Relaxed structures: Ti5Se4

The amount of Bi in Ti5Se4 was varied, by putting it in place of one Ti atom (7-fold site) in cells of 27, 18 and 9 atoms. In each cell the atoms and the lattice relaxed.

Bi substituting for Ti (7-fold site) in Ti5Se4 (I4/m), 6.67% Bi, relaxed in r2SCAN:
27
Lattice="-4.8653 5.0415 -5.3082 4.779 4.9556 5.3082 4.8653 -5.0415 -5.3082" pbc="T T T"
Ti 0.031 -0.005 -7.078
Se 2.64 0.289 -7.078
Se -0.55 2.674 -7.078
Se 4.305 -2.431 -5.328
Ti 1.955 -1.316 -5.316
Ti 1.261 1.909 -5.336
Ti 4.744 4.923 -5.329
Se 1.893 4.595 -5.079
Se 2.631 0.569 -3.557
Ti 3.518 3.046 -3.606
Ti 6.126 -3.132 -3.511
Se -0.561 2.61 -3.519
Ti -2.91 3.726 -3.531
Ti 2.953 6.242 -3.512
Ti 1.989 -1.287 -1.769
Ti 7.681 1.197 -1.769
Ti 1.254 1.862 -1.769
Se 5.336 2.316 -1.769
Se 2.224 4.332 -1.769
Bi -1.549 8.224 -1.769
Se 2.631 0.569 0.018
Ti 2.953 6.242 -0.026
Ti 3.518 3.046 0.068
Se 0.663 7.351 0.068
Se 1.893 4.595 1.54
Se 5.528 2.31 1.701
Ti 4.744 4.923 1.79

Bi substituting for Ti (7-fold site) in Ti5Se4 (I4/m), 6.67% Bi, relaxed in PBEsol:
27
Lattice="-4.827 4.9577 -5.2237 4.7477 4.8795 5.2237 4.827 -4.9577 -5.2237" pbc="T T T"
Ti 0.025 -0.009 -6.965
Se 2.614 0.286 -6.965
Se -0.523 2.666 -6.965
Se 4.288 -2.348 -5.244
Ti 1.937 -1.309 -5.209
Ti 1.245 1.881 -5.235
Ti 4.724 4.86 -5.21
Se 1.896 4.512 -4.991
Ti 6.072 -3.077 -3.472
Se 2.621 0.545 -3.486
Se -0.539 2.61 -3.462
Ti 3.507 2.996 -3.492
Ti -2.89 3.649 -3.497
Ti 2.93 6.176 -3.456
Ti 1.943 -1.3 -1.741
Ti 7.649 1.185 -1.741
Ti 1.25 1.853 -1.741
Se 5.307 2.246 -1.741
Se 2.18 4.309 -1.741
Bi -1.496 8.087 -1.741
Se 2.621 0.545 0.004
Ti 3.507 2.996 0.01
Ti 2.93 6.176 -0.026
Se 0.611 7.181 0.086
Se 1.896 4.512 1.508
Se 5.438 2.224 1.656
Ti 4.724 4.86 1.727

Bi substituting for Ti (7-fold site) in Ti5Se4 (I4/m), 6.67% Bi, relaxed in HSE06:
27
Lattice="-4.8441 4.9944 -5.2504 4.7694 4.9202 5.2504 4.8441 -4.9944 -5.2504" pbc="T T T"
Ti 0.036 -0.003 -7.001
Se 2.627 0.277 -7.001
Se -0.523 2.669 -7.001
Se 4.313 -2.392 -5.276
Ti 1.946 -1.333 -5.262
Ti 1.279 1.911 -5.269
Se 1.879 4.582 -5.022
Ti 3.476 3.012 -3.592
Ti 6.123 -3.083 -3.482
Se 2.63 0.536 -3.518
Se -0.531 2.602 -3.475
Ti -2.898 3.661 -3.488
Ti 2.958 6.23 -3.476
Ti 1.982 -1.327 -1.75
Ti 7.656 1.235 -1.75
Ti 1.289 1.855 -1.75
Se 5.296 2.292 -1.75
Se 2.23 4.322 -1.75
Bi -1.548 8.16 -1.75
Se 2.63 0.536 0.018
Ti 2.958 6.23 -0.024
Ti 3.476 3.012 0.092
Se 0.649 7.269 0.075
Se 1.879 4.582 1.522
Se 5.493 2.274 1.675
Ti 4.733 4.887 1.795
Ti 4.733 4.887 5.206

Bi substituting for Ti (7-fold site) in Ti5Se4 (I4/m), 6.67% Bi, relaxed in HISS:
27
Lattice="-4.8242 5.0052 -5.2461 4.7326 4.9142 5.2461 4.8242 -5.0052 -5.2461" pbc="T T T"
Ti 0.06 0.011 -6.995
Se 2.652 0.265 -6.995
Se -0.499 2.663 -6.995
Se 4.289 -2.433 -5.276
Ti 1.941 -1.334 -5.277
Ti 1.3 1.91 -5.263
Se 1.814 4.616 -5.023
Ti 3.413 3.014 -3.656
Ti 6.124 -3.095 -3.481
Se 2.632 0.517 -3.525
Se -0.535 2.572 -3.467
Ti -2.883 3.671 -3.467
Ti 2.928 6.227 -3.45
Ti 2.013 -1.358 -1.749
Ti 7.566 1.231 -1.749
Ti 1.299 1.826 -1.749
Se 5.231 2.315 -1.749
Se 2.228 4.311 -1.749
Bi -1.61 8.166 -1.749
Se 2.632 0.517 0.027
Ti 2.928 6.227 -0.048
Se 0.653 7.298 0.062
Ti 3.413 3.014 0.159
Se 1.814 4.616 1.526
Se 5.478 2.293 1.687
Ti 4.688 4.87 1.85
Ti 4.688 4.87 5.144

Bi substituting for Ti (7-fold site) in Ti5Se4 (I4/m), 10% Bi, relaxed in r2SCAN:
18
Lattice="0.0549 0.0648 -7.1885 -4.8575 5.0751 -1.8042 4.8152 5.0067 -1.8811" pbc="T T T"
Se -2.203 5.744 -8.991
Ti -1.284 8.236 -8.926
Se 0.799 7.469 -7.449
Ti -2.779 3.871 -7.258
Ti 3.045 6.345 -7.284
Se -0.465 2.683 -7.215
Bi -1.379 8.29 -5.696
Se 1.939 4.762 -5.627
Ti 1.286 1.958 -5.364
Se -2.224 5.389 -5.307
Ti 0.018 0.045 -3.652
Ti 2.937 6.331 -3.685
Ti -0.062 10.022 -3.72
Se -0.543 2.689 -3.566
Ti -2.945 3.688 -3.522
Se 0.606 7.395 -3.507
Ti 1.252 1.866 -1.829
Se 2.089 4.502 -1.672

Bi substituting for Ti (7-fold site) in Ti5Se4 (I4/m), 10% Bi, relaxed in PBEsol:
18
Lattice="0.0325 0.0451 -7.0641 -4.821 4.9903 -1.7747 4.7696 4.9245 -1.8209" pbc="T T T"
Se -2.194 5.619 -8.846
Ti -1.293 8.078 -8.801
Se 2.062 4.53 -8.694
Se 0.721 7.311 -7.289
Se -0.456 2.665 -7.098
Ti -2.787 3.761 -7.147
Ti 2.995 6.267 -7.133
Se 1.93 4.644 -5.522
Bi -1.392 8.123 -5.492
Ti 4.776 4.953 -5.397
Ti 1.259 1.923 -5.276
Se -2.215 5.269 -5.233
Ti 2.908 6.222 -3.579
Ti -0.064 9.871 -3.597
Se -0.534 2.667 -3.5
Ti -2.931 3.606 -3.459
Se 0.571 7.218 -3.419
Ti 1.258 1.858 -1.807

Bi substituting for Ti (7-fold site) in Ti5Se4 (I4/m), 10% Bi, relaxed in HSE06:
18
Lattice="0.051 0.0631 -7.1067 -4.828 5.0421 -1.7853 4.7875 4.9774 -1.8564" pbc="T T T"
Se -2.176 5.665 -8.889
Se 2.102 4.577 -8.754
Ti -1.328 8.167 -8.837
Se 0.755 7.399 -7.369
Ti -2.771 3.815 -7.16
Ti 3.02 6.345 -7.195
Se -0.454 2.68 -7.132
Se 1.925 4.746 -5.563
Bi -1.387 8.249 -5.607
Ti 1.304 1.965 -5.336
Se -2.203 5.342 -5.242
Ti 2.925 6.322 -3.651
Ti -0.061 9.963 -3.674
Ti 0.025 0.041 -3.608
Se -0.508 2.679 -3.528
Ti -2.923 3.613 -3.501
Se 0.588 7.335 -3.467
Ti 1.286 1.874 -1.776

Bi substituting for Ti (7-fold site) in Ti5Se4 (I4/m), 10% Bi, relaxed in HISS:
18
Lattice="0.057 0.0572 -7.1021 -4.8134 5.0556 -1.7756 4.7506 4.9661 -1.8554" pbc="T T T"
Se -2.145 5.648 -8.862
Ti -1.362 8.175 -8.786
Se 2.079 4.567 -8.734
Se 0.746 7.404 -7.355
Ti 2.982 6.344 -7.187
Se -0.465 2.648 -7.135
Ti -2.752 3.835 -7.134
Bi -1.422 8.278 -5.634
Se 1.869 4.769 -5.55
Ti -4.77 5.093 -5.377
Ti 1.31 1.946 -5.344
Se -2.175 5.348 -5.218
Ti 2.865 6.308 -3.664
Ti -0.084 9.963 -3.712
Se -0.491 2.652 -3.52
Ti -2.883 3.599 -3.502
Se 0.568 7.371 -3.47
Ti 1.293 1.847 -1.742

Bi substituting for Ti (7-fold site) in Ti5Se4 (I4/m), 20% Bi, relaxed in r2SCAN:
9
Lattice="-0.3082 -0.2565 -3.5044 5.0155 -5.6671 1.7499 -5.1186 -6.0369 -2.6553" pbc="T T T"
Ti -2.944 -7.669 -4.504
Ti -0.444 -0.733 -3.459
Ti 0.712 -10.251 -2.86
Se -2.656 -5.663 -2.901
Se 1.943 -5.765 -1.525
Se -0.459 -8.652 -1.099
Ti 3.214 -4.189 0.023
Se 1.07 -2.783 0.107
Bi 3.108 -7.898 0.304

Bi substituting for Ti (7-fold site) in Ti5Se4 (I4/m), 20% Bi, relaxed in PBEsol:
9
Lattice="-0.3009 -0.2509 -3.4164 4.9446 -5.6114 1.7068 -5.0659 -5.9907 -2.5763" pbc="T T T"
Ti -2.935 -7.642 -4.375
Ti -0.419 -0.702 -3.375
Ti 0.737 -10.147 -2.784
Se -2.602 -5.644 -2.821
Se 1.921 -5.702 -1.483
Bi -1.894 -2.238 -1.402
Se -0.43 -8.554 -1.068
Ti 3.143 -4.079 0.021
Se 0.962 -2.796 0.119

Bi substituting for Ti (7-fold site) in Ti5Se4 (I4/m), 20% Bi, relaxed in HSE06:
9
Lattice="-0.3062 -0.2535 -3.4809 5.0626 -5.5903 1.7303 -5.1705 -5.9599 -2.6303" pbc="T T T"
Ti -2.984 -7.593 -4.468
Ti -0.443 -0.727 -3.436
Se -2.735 -5.596 -2.873
Ti 0.666 -10.107 -2.839
Se 2.005 -5.704 -1.524
Bi -1.901 -2.204 -1.431
Se -0.483 -8.474 -1.095
Ti 3.302 -4.12 0.01
Se 1.092 -2.785 0.106
